Relaxed structures: WMo3N4

A uniaxial stress strained WMo3N4 along [1-100]. Positive strain is tensile. The atoms and the rest of the lattice relaxed, so that the only stress is the imposed one.

WMo3N4 (P-6m2), +1% uniaxial strain along [1-100], relaxed in LDA (VASP):
{"group": "Amm2", "cell": {"a": 11.264, "b": 2.818, "c": 4.942}, "sites": [["Mo", "2a", 0, 0, 0.0008], ["Mo", "4c", 0.2479, 0, 0.9999], ["N", "4c", 0.1212, 0, 0.668], ["N", "4c", 0.3805, 0, 0.332], ["W", "2b", 0.5, 0, 0.9994]]}

WMo3N4 (P-6m2), +2% uniaxial strain along [1-100], relaxed in LDA (VASP):
{"group": "Amm2", "cell": {"a": 11.238, "b": 2.811, "c": 4.991}, "sites": [["Mo", "2a", 0, 0, 0.0015], ["Mo", "4c", 0.2479, 0, 0.9999], ["N", "4c", 0.1213, 0, 0.6693], ["N", "4c", 0.3805, 0, 0.3307], ["W", "2b", 0.5, 0, 0.9987]]}

WMo3N4 (P-6m2), +3% uniaxial strain along [1-100], relaxed in LDA (VASP):
{"group": "Amm2", "cell": {"a": 11.214, "b": 2.805, "c": 5.04}, "sites": [["Mo", "2a", 0, 0, 0.0023], ["Mo", "4c", 0.2479, 0, 0.9998], ["N", "4c", 0.1213, 0, 0.6706], ["N", "4c", 0.3804, 0, 0.3294], ["W", "2b", 0.5, 0, 0.9981]]}

WMo3N4 (P-6m2), +3% uniaxial strain along [1-100], other dimensions held, relaxed in LDA (VASP):
{"group": "Amm2", "cell": {"a": 11.289, "b": 2.825, "c": 5.04}, "sites": [["Mo", "2a", 0, 0, 0.0019], ["Mo", "4c", 0.2478, 0, 0.9998], ["N", "4c", 0.1213, 0, 0.6696], ["N", "4c", 0.3809, 0, 0.3304], ["W", "2b", 0.5, 0, 0.9984]]}
